Relaxed structures: Y2ScIn3N6

A uniaxial stress strained Y2ScIn3N6 along [001]. Positive strain is tensile. Indices refer to the conventional cell of the ordered crystal (C2). The atoms and the rest of the lattice relaxed, so that the only stress is the imposed one.

Y2ScIn3N6 (C2), relaxed in r2SCAN (VASP):
{"group": "C2", "cell": {"a": 5.822, "b": 9.923, "c": 5.822, "beta": 110.06}, "sites": [["In", "2a", 0, 0.1675, 0], ["In", "2a", 0, 0.8315, 0], ["In", "2b", 0, 0.6686, 0.5], ["N", "4c", 0.2427, 0.3299, 0.2572], ["N", "4c", 0.2455, 0.1729, 0.7464], ["N", "4c", 0.2457, 0.4963, 0.7466], ["Sc", "2b", 0, 0.3327, 0.5], ["Y", "2a", 0, 0.5014, 0], ["Y", "2b", 0, 0.0002, 0.5]]}

Y2ScIn3N6 (C2), +0.8% uniaxial strain along [001], relaxed in r2SCAN (VASP):
{"group": "C2", "cell": {"a": 5.825, "b": 9.902, "c": 5.868, "beta": 110.37}, "sites": [["In", "2a", 0, 0.1673, 0], ["In", "2a", 0, 0.8314, 0], ["In", "2b", 0, 0.6686, 0.5], ["N", "4c", 0.2423, 0.3298, 0.2575], ["N", "4c", 0.2457, 0.173, 0.7463], ["N", "4c", 0.2461, 0.4964, 0.747], ["Sc", "2b", 0, 0.3328, 0.5], ["Y", "2a", 0, 0.5012, 0], ["Y", "2b", 0, 0.0003, 0.5]]}

Y2ScIn3N6 (C2), +0.8% uniaxial strain along [001], relaxed in PBEsol (VASP):
{"group": "C2", "cell": {"a": 5.795, "b": 9.836, "c": 5.839, "beta": 110.32}, "sites": [["In", "2a", 0, 0.167, 0], ["In", "2a", 0, 0.8312, 0], ["In", "2b", 0, 0.6688, 0.5], ["N", "4c", 0.2413, 0.3306, 0.2584], ["N", "4c", 0.2449, 0.1724, 0.7459], ["N", "4c", 0.2451, 0.4956, 0.7462], ["Sc", "2b", 0, 0.3338, 0.5], ["Y", "2a", 0, 0.5014, 0], ["Y", "2b", 0, 0.0006, 0.5]]}

Y2ScIn3N6 (C2), +1.6% uniaxial strain along [001], relaxed in r2SCAN (VASP):
{"group": "C2", "cell": {"a": 5.829, "b": 9.882, "c": 5.915, "beta": 110.69}, "sites": [["In", "2a", 0, 0.1672, 0], ["In", "2a", 0, 0.8312, 0], ["In", "2b", 0, 0.6687, 0.5], ["N", "4c", 0.2418, 0.3298, 0.2579], ["N", "4c", 0.2459, 0.173, 0.7462], ["N", "4c", 0.2465, 0.4966, 0.7475], ["Sc", "2b", 0, 0.3329, 0.5], ["Y", "2a", 0, 0.501, 0], ["Y", "2b", 0, 0.0004, 0.5]]}

Y2ScIn3N6 (C2), +1.6% uniaxial strain along [001], relaxed in PBEsol (VASP):
{"group": "C2", "cell": {"a": 5.798, "b": 9.817, "c": 5.886, "beta": 110.63}, "sites": [["In", "2a", 0, 0.1668, 0], ["In", "2a", 0, 0.831, 0], ["In", "2b", 0, 0.6689, 0.5], ["N", "4c", 0.2408, 0.3306, 0.2588], ["N", "4c", 0.2451, 0.1724, 0.7457], ["N", "4c", 0.2455, 0.4958, 0.7466], ["Sc", "2b", 0, 0.3339, 0.5], ["Y", "2a", 0, 0.5011, 0], ["Y", "2b", 0, 0.0007, 0.5]]}

Y2ScIn3N6 (C2), +2.4% uniaxial strain along [001], relaxed in r2SCAN (VASP):
{"group": "C2", "cell": {"a": 5.834, "b": 9.863, "c": 5.961, "beta": 111.03}, "sites": [["In", "2a", 0, 0.167, 0], ["In", "2a", 0, 0.8311, 0], ["In", "2b", 0, 0.6687, 0.5], ["N", "4c", 0.2413, 0.3297, 0.2583], ["N", "4c", 0.246, 0.173, 0.746], ["N", "4c", 0.2469, 0.4967, 0.7479], ["Sc", "2b", 0, 0.3331, 0.5], ["Y", "2a", 0, 0.5007, 0], ["Y", "2b", 0, 0.0005, 0.5]]}

Y2ScIn3N6 (C2), +2.4% uniaxial strain along [001], relaxed in PBEsol (VASP):
{"group": "C2", "cell": {"a": 5.802, "b": 9.798, "c": 5.932, "beta": 110.96}, "sites": [["In", "2a", 0, 0.1666, 0], ["In", "2a", 0, 0.8308, 0], ["In", "2b", 0, 0.6689, 0.5], ["N", "4c", 0.2402, 0.3305, 0.2592], ["N", "4c", 0.2453, 0.1724, 0.7456], ["N", "4c", 0.246, 0.496, 0.7471], ["Sc", "2b", 0, 0.3341, 0.5], ["Y", "2a", 0, 0.5008, 0], ["Y", "2b", 0, 0.0009, 0.5]]}

Y2ScIn3N6 (C2), +2.4% uniaxial strain along [001], other dimensions held, relaxed in r2SCAN (VASP):
{"group": "C2", "cell": {"a": 5.839, "b": 9.923, "c": 5.961, "beta": 110.51}, "sites": [["In", "2a", 0, 0.1672, 0], ["In", "2a", 0, 0.831, 0], ["In", "2b", 0, 0.6689, 0.5], ["N", "4c", 0.2417, 0.3299, 0.258], ["N", "4c", 0.246, 0.1728, 0.7462], ["N", "4c", 0.2464, 0.4965, 0.7474], ["Sc", "2b", 0, 0.333, 0.5], ["Y", "2a", 0, 0.5008, 0], ["Y", "2b", 0, 0.0005, 0.5]]}

Y2ScIn3N6 (C2), +2.4% uniaxial strain along [001], other dimensions held, relaxed in PBEsol (VASP):
{"group": "C2", "cell": {"a": 5.81, "b": 9.857, "c": 5.932, "beta": 110.47}, "sites": [["In", "2a", 0, 0.1669, 0], ["In", "2a", 0, 0.8308, 0], ["In", "2b", 0, 0.6691, 0.5], ["N", "4c", 0.2407, 0.3307, 0.259], ["N", "4c", 0.2452, 0.1722, 0.7459], ["N", "4c", 0.2455, 0.4957, 0.7466], ["Sc", "2b", 0, 0.3341, 0.5], ["Y", "2a", 0, 0.5009, 0], ["Y", "2b", 0, 0.001, 0.5]]}
